Relaxed structures: Lu2Si2O7

In Lu2Si2O7, one Lu atom in 6 was replaced by Sn, La or Ta. All runs used one cell of 33 atoms, in which the atoms and the lattice relaxed.

Sn substituting for Lu in Lu2Si2O7 (C2/m), 1 in 6, spin-polarized, relaxed in HSE06:
{"group": "C2", "cell": {"a": 12.714, "b": 8.873, "c": 7.418, "beta": 94.94}, "sites": [["Lu", "2b", 0, 0.9718, 0.5], ["Lu", "4c", 0.1666, 0.8598, 0.1672], ["Lu", "4c", 0.1672, 0.4757, 0.1654], ["O", "2a", 0, 0.1751, 0], ["O", "4c", 0.005, 0.8156, 0.2715], ["O", "4c", 0.006, 0.5131, 0.2564], ["O", "4c", 0.0546, 0.1682, 0.6715], ["O", "4c", 0.1122, 0.6699, 0.9939], ["O", "4c", 0.1609, 0.014, 0.3996], ["O", "4c", 0.162, 0.3147, 0.3913], ["O", "4c", 0.1658, 0.6614, 0.6655], ["O", "4c", 0.1697, 0.0186, 0.9367], ["O", "4c", 0.173, 0.3203, 0.934], ["O", "4c", 0.2236, 0.6672, 0.3393], ["Si", "4c", 0.0642, 0.6652, 0.7844], ["Si", "4c", 0.1024, 0.1709, 0.8833], ["Si", "4c", 0.2311, 0.1645, 0.4497], ["Sn", "2b", 0, 0.3553, 0.5]]}

Sn substituting for Lu in Lu2Si2O7 (C2/m), 1 in 6, spin-polarized, relaxed in PBEsol:
{"group": "C2", "cell": {"a": 12.703, "b": 8.828, "c": 7.409, "beta": 94.72}, "sites": [["Lu", "2b", 0, 0.9714, 0.5], ["Lu", "4c", 0.1665, 0.8606, 0.168], ["Lu", "4c", 0.168, 0.4751, 0.1643], ["O", "2a", 0, 0.1768, 0], ["O", "4c", 0.0057, 0.8173, 0.2708], ["O", "4c", 0.0072, 0.5114, 0.2547], ["O", "4c", 0.0554, 0.1664, 0.6695], ["O", "4c", 0.1119, 0.67, 0.9964], ["O", "4c", 0.1602, 0.0124, 0.4003], ["O", "4c", 0.1627, 0.317, 0.3909], ["O", "4c", 0.1651, 0.6596, 0.6645], ["O", "4c", 0.1704, 0.0172, 0.9377], ["O", "4c", 0.1739, 0.3223, 0.9325], ["O", "4c", 0.2239, 0.6671, 0.3365], ["Si", "4c", 0.0635, 0.6652, 0.7858], ["Si", "4c", 0.103, 0.1709, 0.8823], ["Si", "4c", 0.2308, 0.1643, 0.4512], ["Sn", "2b", 0, 0.358, 0.5]]}

Sn substituting for Lu in Lu2Si2O7 (C2/m), 1 in 6, spin-polarized, relaxed in r2SCAN:
{"group": "C2", "cell": {"a": 12.697, "b": 8.826, "c": 7.422, "beta": 94.99}, "sites": [["Lu", "2b", 0, 0.9709, 0.5], ["Lu", "4c", 0.1665, 0.8609, 0.1676], ["Lu", "4c", 0.1677, 0.4751, 0.1647], ["O", "2a", 0, 0.1769, 0], ["O", "4c", 0.005, 0.816, 0.271], ["O", "4c", 0.0063, 0.5116, 0.2525], ["O", "4c", 0.0542, 0.1684, 0.6706], ["O", "4c", 0.1128, 0.6705, 0.9948], ["O", "4c", 0.1607, 0.0129, 0.4012], ["O", "4c", 0.1624, 0.3152, 0.3909], ["O", "4c", 0.1655, 0.6595, 0.6654], ["O", "4c", 0.1694, 0.0183, 0.9362], ["O", "4c", 0.1734, 0.3217, 0.9322], ["O", "4c", 0.2233, 0.6673, 0.3387], ["Si", "4c", 0.0643, 0.6647, 0.7856], ["Si", "4c", 0.1021, 0.1716, 0.8824], ["Si", "4c", 0.2314, 0.1641, 0.4503], ["Sn", "2b", 0, 0.357, 0.5]]}

Sn substituting for Lu in Lu2Si2O7 (C2/m), 1 in 6, spin-polarized, relaxed in r2SCAN+D3(BJ):
{"group": "C2", "cell": {"a": 12.661, "b": 8.788, "c": 7.415, "beta": 95.01}, "sites": [["Lu", "2b", 0, 0.9703, 0.5], ["Lu", "4c", 0.1664, 0.8616, 0.1676], ["Lu", "4c", 0.1678, 0.4744, 0.1647], ["O", "2a", 0, 0.1771, 0], ["O", "4c", 0.005, 0.8162, 0.2704], ["O", "4c", 0.0061, 0.5106, 0.2514], ["O", "4c", 0.0539, 0.1687, 0.6701], ["O", "4c", 0.113, 0.6705, 0.9953], ["O", "4c", 0.1608, 0.0123, 0.4022], ["O", "4c", 0.1622, 0.3156, 0.3917], ["O", "4c", 0.1656, 0.6594, 0.6655], ["O", "4c", 0.1692, 0.0178, 0.9353], ["O", "4c", 0.1734, 0.3222, 0.9315], ["O", "4c", 0.2231, 0.6674, 0.3383], ["Si", "4c", 0.0644, 0.6645, 0.7863], ["Si", "4c", 0.102, 0.1718, 0.8817], ["Si", "4c", 0.2315, 0.1641, 0.451], ["Sn", "2b", 0, 0.3581, 0.5]]}

La substituting for Lu in Lu2Si2O7 (C2/m), 1 in 6, relaxed in HSE06:
{"group": "C2", "cell": {"a": 12.737, "b": 8.932, "c": 7.492, "beta": 95.27}, "sites": [["La", "2b", 0, 0.3754, 0.5], ["Lu", "2b", 0, 0.9772, 0.5], ["Lu", "4c", 0.1667, 0.8596, 0.1726], ["Lu", "4c", 0.1727, 0.477, 0.1559], ["O", "2a", 0, 0.182, 0], ["O", "4c", 0.004, 0.8174, 0.2735], ["O", "4c", 0.0146, 0.5198, 0.2405], ["O", "4c", 0.0565, 0.1617, 0.6763], ["O", "4c", 0.1175, 0.6766, 0.9874], ["O", "4c", 0.1525, 0.6332, 0.6491], ["O", "4c", 0.1617, 0.0161, 0.3981], ["O", "4c", 0.1697, 0.022, 0.9487], ["O", "4c", 0.1723, 0.3221, 0.9259], ["O", "4c", 0.1775, 0.313, 0.3762], ["O", "4c", 0.2232, 0.6667, 0.3404], ["Si", "4c", 0.0613, 0.6661, 0.7862], ["Si", "4c", 0.102, 0.1708, 0.8855], ["Si", "4c", 0.2375, 0.1606, 0.4471]]}

La substituting for Lu in Lu2Si2O7 (C2/m), 1 in 6, relaxed in PBEsol:
{"group": "C2", "cell": {"a": 12.703, "b": 8.876, "c": 7.479, "beta": 95.08}, "sites": [["La", "2b", 0, 0.3775, 0.5], ["Lu", "2b", 0, 0.9766, 0.5], ["Lu", "4c", 0.1665, 0.8606, 0.1726], ["Lu", "4c", 0.1732, 0.4761, 0.1554], ["O", "2a", 0, 0.1852, 0], ["O", "4c", 0.0046, 0.8187, 0.2731], ["O", "4c", 0.0156, 0.5173, 0.2377], ["O", "4c", 0.0564, 0.1624, 0.6733], ["O", "4c", 0.1184, 0.6769, 0.9887], ["O", "4c", 0.1509, 0.6297, 0.6457], ["O", "4c", 0.1609, 0.0142, 0.3995], ["O", "4c", 0.1697, 0.0212, 0.9487], ["O", "4c", 0.1731, 0.325, 0.9238], ["O", "4c", 0.1778, 0.3142, 0.3756], ["O", "4c", 0.2238, 0.6667, 0.3369], ["Si", "4c", 0.0609, 0.6655, 0.7871], ["Si", "4c", 0.1023, 0.172, 0.8837], ["Si", "4c", 0.2374, 0.16, 0.449]]}

La substituting for Lu in Lu2Si2O7 (C2/m), 1 in 6, relaxed in r2SCAN:
{"group": "C2", "cell": {"a": 12.708, "b": 8.891, "c": 7.494, "beta": 95.31}, "sites": [["La", "2b", 0, 0.3781, 0.5], ["Lu", "2b", 0, 0.9768, 0.5], ["Lu", "4c", 0.1665, 0.8605, 0.1729], ["Lu", "4c", 0.1735, 0.4763, 0.1547], ["O", "2a", 0, 0.186, 0], ["O", "4c", 0.0039, 0.8175, 0.2734], ["O", "4c", 0.0155, 0.5186, 0.2363], ["O", "4c", 0.0559, 0.1618, 0.6755], ["O", "4c", 0.1191, 0.6774, 0.9867], ["O", "4c", 0.1505, 0.6288, 0.646], ["O", "4c", 0.1616, 0.0151, 0.3994], ["O", "4c", 0.169, 0.0226, 0.9494], ["O", "4c", 0.1725, 0.3243, 0.9229], ["O", "4c", 0.1795, 0.3129, 0.3743], ["O", "4c", 0.2232, 0.6666, 0.3392], ["Si", "4c", 0.0613, 0.6653, 0.7867], ["Si", "4c", 0.1016, 0.1722, 0.8846], ["Si", "4c", 0.2384, 0.1596, 0.448]]}

La substituting for Lu in Lu2Si2O7 (C2/m), 1 in 6, relaxed in r2SCAN+D3(BJ):
{"group": "C2", "cell": {"a": 12.667, "b": 8.858, "c": 7.485, "beta": 95.33}, "sites": [["La", "2b", 0, 0.3791, 0.5], ["Lu", "2b", 0, 0.9763, 0.5], ["Lu", "4c", 0.1662, 0.861, 0.1729], ["Lu", "4c", 0.1738, 0.4758, 0.1544], ["O", "2a", 0, 0.1878, 0], ["O", "4c", 0.0038, 0.8176, 0.2729], ["O", "4c", 0.0156, 0.5179, 0.2349], ["O", "4c", 0.0555, 0.1621, 0.675], ["O", "4c", 0.1198, 0.6775, 0.9865], ["O", "4c", 0.1499, 0.6277, 0.6449], ["O", "4c", 0.1616, 0.0145, 0.4003], ["O", "4c", 0.1686, 0.0227, 0.9492], ["O", "4c", 0.1726, 0.3252, 0.9216], ["O", "4c", 0.1798, 0.3128, 0.3742], ["O", "4c", 0.2231, 0.6665, 0.3385], ["Si", "4c", 0.0615, 0.6649, 0.787], ["Si", "4c", 0.1015, 0.1729, 0.884], ["Si", "4c", 0.2386, 0.1593, 0.4487]]}

Ta substituting for Lu in Lu2Si2O7 (C2/m), 1 in 6, spin-polarized, relaxed in HSE06:
{"group": "C2", "cell": {"a": 12.64, "b": 8.886, "c": 7.359, "beta": 94.96}, "sites": [["Lu", "2b", 0, 0.9742, 0.5], ["Lu", "4c", 0.1647, 0.4738, 0.1695], ["Lu", "4c", 0.1667, 0.8575, 0.1636], ["O", "2a", 0, 0.1645, 0], ["O", "4c", 0.0034, 0.5182, 0.2846], ["O", "4c", 0.0063, 0.8181, 0.2681], ["O", "4c", 0.0542, 0.166, 0.6716], ["O", "4c", 0.109, 0.6618, 0.9929], ["O", "4c", 0.1517, 0.3125, 0.3965], ["O", "4c", 0.1636, 0.0127, 0.397], ["O", "4c", 0.171, 0.6832, 0.6701], ["O", "4c", 0.1717, 0.3169, 0.9394], ["O", "4c", 0.1726, 0.0153, 0.9335], ["O", "4c", 0.2241, 0.6668, 0.3387], ["Si", "4c", 0.0648, 0.6678, 0.7789], ["Si", "4c", 0.1031, 0.1666, 0.8831], ["Si", "4c", 0.2279, 0.1672, 0.4502], ["Ta", "2b", 0, 0.3529, 0.5]]}

Ta substituting for Lu in Lu2Si2O7 (C2/m), 1 in 6, spin-polarized, relaxed in PBEsol:
{"group": "C2", "cell": {"a": 12.609, "b": 8.836, "c": 7.349, "beta": 94.86}, "sites": [["Lu", "2b", 0, 0.9737, 0.5], ["Lu", "4c", 0.1651, 0.473, 0.1695], ["Lu", "4c", 0.1666, 0.8583, 0.1636], ["O", "2a", 0, 0.1655, 0], ["O", "4c", 0.0043, 0.5163, 0.2843], ["O", "4c", 0.0071, 0.8197, 0.2675], ["O", "4c", 0.0544, 0.1668, 0.6692], ["O", "4c", 0.1086, 0.6615, 0.9956], ["O", "4c", 0.1496, 0.3123, 0.3952], ["O", "4c", 0.1633, 0.0098, 0.3987], ["O", "4c", 0.1714, 0.6849, 0.671], ["O", "4c", 0.1727, 0.319, 0.9388], ["O", "4c", 0.1731, 0.0137, 0.9328], ["O", "4c", 0.2246, 0.667, 0.3362], ["Si", "4c", 0.0644, 0.6678, 0.7802], ["Si", "4c", 0.1037, 0.1671, 0.8821], ["Si", "4c", 0.2274, 0.1666, 0.4513], ["Ta", "2b", 0, 0.3538, 0.5]]}

Ta substituting for Lu in Lu2Si2O7 (C2/m), 1 in 6, spin-polarized, relaxed in r2SCAN:
{"group": "C2", "cell": {"a": 12.623, "b": 8.854, "c": 7.358, "beta": 95.08}, "sites": [["Lu", "2b", 0, 0.9734, 0.5], ["Lu", "4c", 0.165, 0.4732, 0.1693], ["Lu", "4c", 0.1667, 0.8581, 0.1638], ["O", "2a", 0, 0.1648, 0], ["O", "4c", 0.0041, 0.518, 0.2833], ["O", "4c", 0.0064, 0.8191, 0.2671], ["O", "4c", 0.054, 0.1658, 0.671], ["O", "4c", 0.1092, 0.662, 0.9939], ["O", "4c", 0.1513, 0.3121, 0.3955], ["O", "4c", 0.1638, 0.0114, 0.3983], ["O", "4c", 0.1708, 0.6833, 0.6702], ["O", "4c", 0.1719, 0.3177, 0.9384], ["O", "4c", 0.1727, 0.0147, 0.9331], ["O", "4c", 0.224, 0.6669, 0.3382], ["Si", "4c", 0.0648, 0.6681, 0.7798], ["Si", "4c", 0.1029, 0.1666, 0.8827], ["Si", "4c", 0.2282, 0.1669, 0.4504], ["Ta", "2b", 0, 0.354, 0.5]]}

Ta substituting for Lu in Lu2Si2O7 (C2/m), 1 in 6, spin-polarized, relaxed in r2SCAN+D3(BJ):
{"group": "C2", "cell": {"a": 12.586, "b": 8.826, "c": 7.347, "beta": 95.13}, "sites": [["Lu", "2b", 0, 0.9726, 0.5], ["Lu", "4c", 0.1651, 0.4727, 0.1694], ["Lu", "4c", 0.1668, 0.8586, 0.1637], ["O", "2a", 0, 0.1646, 0], ["O", "4c", 0.0042, 0.518, 0.2832], ["O", "4c", 0.0064, 0.8197, 0.2663], ["O", "4c", 0.0538, 0.1657, 0.6705], ["O", "4c", 0.1093, 0.6619, 0.9943], ["O", "4c", 0.1512, 0.3121, 0.3957], ["O", "4c", 0.164, 0.0107, 0.399], ["O", "4c", 0.1708, 0.6838, 0.6704], ["O", "4c", 0.1717, 0.3181, 0.9379], ["O", "4c", 0.1728, 0.0143, 0.9325], ["O", "4c", 0.2238, 0.667, 0.3378], ["Si", "4c", 0.0648, 0.6682, 0.7803], ["Si", "4c", 0.1029, 0.1666, 0.8822], ["Si", "4c", 0.2282, 0.1668, 0.4507], ["Ta", "2b", 0, 0.3543, 0.5]]}
